Relaxed structures: Hf2TiInC

One point defect at a time was put into Hf2TiInC: C vacancy; Ti-on-In antisite. The perfect cell has 30 atoms. Its lattice was held, and the atoms relaxed.

Hf2TiInC (P4/mmm), relaxed in PBEsol:
{"group": "P4/mmm", "cell": {"a": 4.471, "c": 4.215}, "sites": [["C", "1b", 0, 0, 0.5], ["Hf", "2e", 0, 0.5, 0.5], ["In", "1c", 0.5, 0.5, 0], ["Ti", "1a", 0, 0, 0]]}

A neutral C vacancy in Hf2TiInC (P4/mmm), 30-atom cell, relaxed in r2SCAN:
{"group": "C2/m", "cell": {"a": 12.377, "b": 9.007, "c": 9.609, "beta": 105.35}, "sites": [["C", "2a", 0, 0, 0], ["C", "4i", 0.1656, 0.5, 0.6688], ["C", "4i", 0.1673, 0, 0.6668], ["Hf", "2c", 0, 0, 0.5], ["Hf", "2d", 0, 0.5, 0.5], ["Hf", "4g", 0, 0.2529, 0], ["Hf", "4i", 0.1645, 0.5, 0.1641], ["Hf", "4i", 0.167, 0, 0.1664], ["Hf", "8j", 0.1668, 0.2504, 0.667], ["In", "4e", 0.25, 0.25, 0], ["In", "8j", 0.0832, 0.2507, 0.3323], ["Ti", "4i", 0.0827, 0.5, 0.8413], ["Ti", "4i", 0.0844, 0, 0.8344], ["Ti", "4i", 0.2499, 0.5, 0.5015]]}

A neutral C vacancy in Hf2TiInC (P4/mmm), 30-atom cell, relaxed in PBEsol:
{"group": "C2/m", "cell": {"a": 12.289, "b": 8.941, "c": 9.543, "beta": 105.38}, "sites": [["C", "2a", 0, 0, 0], ["C", "4i", 0.1657, 0.5, 0.6689], ["C", "4i", 0.1677, 0, 0.6672], ["Hf", "2c", 0, 0, 0.5], ["Hf", "2d", 0, 0.5, 0.5], ["Hf", "4g", 0, 0.2525, 0], ["Hf", "4i", 0.1644, 0.5, 0.164], ["Hf", "4i", 0.1669, 0, 0.1663], ["Hf", "8j", 0.1669, 0.2502, 0.6671], ["In", "4e", 0.25, 0.25, 0], ["In", "8j", 0.0833, 0.2504, 0.3327], ["Ti", "4i", 0.0826, 0.5, 0.8397], ["Ti", "4i", 0.0844, 0, 0.8342], ["Ti", "4i", 0.2496, 0.5, 0.5013]]}

A neutral Ti-on-In antisite in Hf2TiInC (P4/mmm), 30-atom cell, relaxed in r2SCAN:
{"group": "C2/m", "cell": {"a": 12.377, "b": 9.007, "c": 9.609, "beta": 105.35}, "sites": [["C", "4e", 0.25, 0.25, 0], ["C", "8j", 0.0843, 0.2487, 0.3356], ["Hf", "4f", 0.25, 0.25, 0.5], ["Hf", "4i", 0.0791, 0, 0.3379], ["Hf", "4i", 0.0869, 0.5, 0.3141], ["Hf", "4i", 0.2405, 0.5, 0.0099], ["Hf", "8j", 0.081, 0.2556, 0.8379], ["In", "2a", 0, 0, 0], ["In", "4i", 0.1635, 0, 0.6652], ["In", "4i", 0.1665, 0.5, 0.6656], ["Ti", "2b", 0, 0.5, 0], ["Ti", "4h", 0, 0.2675, 0.5], ["Ti", "8j", 0.1665, 0.2383, 0.1657]]}

A neutral Ti-on-In antisite in Hf2TiInC (P4/mmm), 30-atom cell, relaxed in PBEsol:
{"group": "C2/m", "cell": {"a": 12.289, "b": 8.941, "c": 9.543, "beta": 105.38}, "sites": [["C", "4e", 0.25, 0.25, 0], ["C", "8j", 0.0842, 0.249, 0.335], ["Hf", "4f", 0.25, 0.25, 0.5], ["Hf", "4i", 0.0796, 0, 0.3379], ["Hf", "4i", 0.0872, 0.5, 0.3143], ["Hf", "4i", 0.2405, 0.5, 0.01], ["Hf", "8j", 0.0807, 0.2549, 0.8382], ["In", "2a", 0, 0, 0], ["In", "4i", 0.1632, 0, 0.665], ["In", "4i", 0.1659, 0.5, 0.6653], ["Ti", "2b", 0, 0.5, 0], ["Ti", "4h", 0, 0.2673, 0.5], ["Ti", "8j", 0.1681, 0.2365, 0.1672]]}
